Relaxed structures: Cs2NaWF6

One point defect at a time was put into Cs2NaWF6: F vacancy; Cs vacancy; Na interstitial. The perfect cell has 30 atoms. Its lattice was held, and the atoms relaxed.

Cs2NaWF6 (Fm-3m), relaxed in PBEsol:
{"group": "Fm-3m", "cell": {"a": 8.782}, "sites": [["Cs", "8c", 0.25, 0.25, 0.25], ["F", "24e", 0, 0, 0.2657], ["Na", "4a", 0, 0, 0], ["W", "4b", 0, 0, 0.5]]}

Cs2NaWF6 (Fm-3m), relaxed in r2SCAN+D3(BJ):
{"group": "Fm-3m", "cell": {"a": 8.768}, "sites": [["Cs", "8c", 0.25, 0.25, 0.25], ["F", "24e", 0, 0, 0.2645], ["Na", "4a", 0, 0, 0], ["W", "4b", 0, 0, 0.5]]}

A neutral F vacancy in Cs2NaWF6 (Fm-3m), 30-atom cell, relaxed in r2SCAN:
{"group": "Fmm2", "cell": {"a": 8.815, "b": 26.446, "c": 8.815}, "sites": [["Cs", "8b", 0.25, 0.25, 0.3991], ["Cs", "16e", 0.2242, 0.0832, 0.4228], ["F", "4a", 0, 0, 0.475], ["F", "8c", 0, 0.0787, 0.1516], ["F", "8c", 0, 0.0899, 0.7049], ["F", "8c", 0, 0.1618, 0.8995], ["F", "8c", 0, 0.1736, 0.4254], ["F", "8c", 0, 0.2448, 0.6335], ["F", "8d", 0.2129, 0, 0.1638], ["F", "16e", 0.2264, 0.1672, 0.6627], ["Na", "4a", 0, 0, 0.7179], ["Na", "8c", 0, 0.1666, 0.1551], ["W", "4a", 0, 0, 0.1373], ["W", "8c", 0, 0.1668, 0.6648]]}

A neutral F vacancy in Cs2NaWF6 (Fm-3m), 30-atom cell, relaxed in PBEsol:
{"group": "Fmm2", "cell": {"a": 8.782, "b": 26.347, "c": 8.782}, "sites": [["Cs", "8b", 0.25, 0.25, 0.4097], ["Cs", "16e", 0.2287, 0.0813, 0.4187], ["F", "4a", 0, 0, 0.4586], ["F", "8c", 0, 0.0761, 0.1484], ["F", "8c", 0, 0.0906, 0.6878], ["F", "8c", 0, 0.1665, 0.8989], ["F", "8c", 0, 0.1702, 0.4322], ["F", "8c", 0, 0.2451, 0.6543], ["F", "8d", 0.2223, 0, 0.1588], ["F", "16e", 0.2329, 0.1671, 0.666], ["Na", "4a", 0, 0, 0.7052], ["Na", "8c", 0, 0.1662, 0.1595], ["W", "4a", 0, 0, 0.1323], ["W", "8c", 0, 0.1673, 0.6669]]}

A neutral F vacancy in Cs2NaWF6 (Fm-3m), 30-atom cell, relaxed in r2SCAN+D3(BJ):
{"group": "Fmm2", "cell": {"a": 8.768, "b": 26.305, "c": 8.768}, "sites": [["Cs", "8b", 0.25, 0.25, 0.3988], ["Cs", "16e", 0.2244, 0.0832, 0.4227], ["F", "4a", 0, 0, 0.4745], ["F", "8c", 0, 0.0789, 0.1514], ["F", "8c", 0, 0.0895, 0.7049], ["F", "8c", 0, 0.1617, 0.9001], ["F", "8c", 0, 0.1735, 0.4247], ["F", "8c", 0, 0.245, 0.6338], ["F", "8d", 0.214, 0, 0.164], ["F", "16e", 0.2276, 0.1672, 0.6626], ["Na", "4a", 0, 0, 0.7184], ["Na", "8c", 0, 0.1668, 0.1557], ["W", "4a", 0, 0, 0.1373], ["W", "8c", 0, 0.1667, 0.6648]]}

A neutral Cs vacancy in Cs2NaWF6 (Fm-3m), 30-atom cell, relaxed in r2SCAN:
{"group": "I-4m2", "cell": {"a": 6.233, "c": 26.446}, "sites": [["Cs", "2b", 0, 0, 0.5], ["Cs", "4e", 0, 0, 0.1646], ["Cs", "4e", 0, 0, 0.3326], ["F", "4f", 0, 0.5, 0.008], ["F", "4f", 0, 0.5, 0.1601], ["F", "4f", 0, 0.5, 0.6729], ["F", "8h", 0.2348, 0.2652, 0.75], ["F", "16j", 0.2259, 0.2648, 0.415], ["Na", "2c", 0, 0.5, 0.25], ["Na", "4f", 0, 0.5, 0.5783], ["W", "2d", 0, 0.5, 0.75], ["W", "4f", 0, 0.5, 0.083]]}

A neutral Cs vacancy in Cs2NaWF6 (Fm-3m), 30-atom cell, relaxed in PBEsol:
{"group": "I-4m2", "cell": {"a": 6.21, "c": 26.347}, "sites": [["Cs", "2b", 0, 0, 0.5], ["Cs", "4e", 0, 0, 0.1638], ["Cs", "4e", 0, 0, 0.3326], ["F", "4f", 0, 0.5, 0.0082], ["F", "4f", 0, 0.5, 0.1614], ["F", "4f", 0, 0.5, 0.6724], ["F", "8h", 0.2333, 0.2667, 0.75], ["F", "16j", 0.2242, 0.2638, 0.4147], ["Na", "2c", 0, 0.5, 0.25], ["Na", "4f", 0, 0.5, 0.578], ["W", "2d", 0, 0.5, 0.75], ["W", "4f", 0, 0.5, 0.0838]]}

A neutral Cs vacancy in Cs2NaWF6 (Fm-3m), 30-atom cell, relaxed in r2SCAN+D3(BJ):
{"group": "I-4m2", "cell": {"a": 6.2, "c": 26.305}, "sites": [["Cs", "2b", 0, 0, 0.5], ["Cs", "4e", 0, 0, 0.1646], ["Cs", "4e", 0, 0, 0.3327], ["F", "4f", 0, 0.5, 0.0076], ["F", "4f", 0, 0.5, 0.1603], ["F", "4f", 0, 0.5, 0.6727], ["F", "8h", 0.2358, 0.2642, 0.75], ["F", "16j", 0.2276, 0.2642, 0.4151], ["Na", "2c", 0, 0.5, 0.25], ["Na", "4f", 0, 0.5, 0.5786], ["W", "2d", 0, 0.5, 0.75], ["W", "4f", 0, 0.5, 0.0829]]}

A neutral Na interstitial in Cs2NaWF6 (Fm-3m), 30-atom cell, relaxed in r2SCAN:
{"group": "Immm", "cell": {"a": 6.233, "b": 6.233, "c": 26.446}, "sites": [["Cs", "4i", 0, 0, 0.0806], ["Cs", "4i", 0, 0, 0.2513], ["Cs", "4i", 0, 0, 0.3919], ["F", "4j", 0, 0.5, 0.0767], ["F", "4j", 0, 0.5, 0.2566], ["F", "4j", 0, 0.5, 0.409], ["F", "8n", 0.2456, 0.2344, 0.5], ["F", "16o", 0.2361, 0.2138, 0.168], ["Na", "2b", 0, 0.5, 0.5], ["Na", "2c", 0, 0, 0.5], ["Na", "4j", 0, 0.5, 0.1688], ["W", "2d", 0, 0.5, 0], ["W", "4j", 0, 0.5, 0.3325]]}

A neutral Na interstitial in Cs2NaWF6 (Fm-3m), 30-atom cell, relaxed in PBEsol:
{"group": "Immm", "cell": {"a": 6.21, "b": 6.21, "c": 26.347}, "sites": [["Cs", "4i", 0, 0, 0.0812], ["Cs", "4i", 0, 0, 0.2504], ["Cs", "4i", 0, 0, 0.3908], ["F", "4j", 0, 0.5, 0.0779], ["F", "4j", 0, 0.5, 0.2559], ["F", "4j", 0, 0.5, 0.4108], ["F", "8n", 0.2479, 0.2653, 0], ["F", "16o", 0.2404, 0.2145, 0.1683], ["Na", "2b", 0, 0.5, 0.5], ["Na", "2c", 0, 0, 0.5], ["Na", "4j", 0, 0.5, 0.1689], ["W", "2d", 0, 0.5, 0], ["W", "4j", 0, 0.5, 0.333]]}

A neutral Na interstitial in Cs2NaWF6 (Fm-3m), 30-atom cell, relaxed in r2SCAN+D3(BJ):
{"group": "Immm", "cell": {"a": 6.2, "b": 6.2, "c": 26.305}, "sites": [["Cs", "4i", 0, 0, 0.0804], ["Cs", "4i", 0, 0, 0.2517], ["Cs", "4i", 0, 0, 0.3922], ["F", "4j", 0, 0.5, 0.0771], ["F", "4j", 0, 0.5, 0.2563], ["F", "4j", 0, 0.5, 0.4094], ["F", "8n", 0.2458, 0.2362, 0.5], ["F", "16o", 0.2351, 0.2141, 0.168], ["Na", "2b", 0, 0.5, 0.5], ["Na", "2c", 0, 0, 0.5], ["Na", "4j", 0, 0.5, 0.1686], ["W", "2d", 0, 0.5, 0], ["W", "4j", 0, 0.5, 0.3326]]}
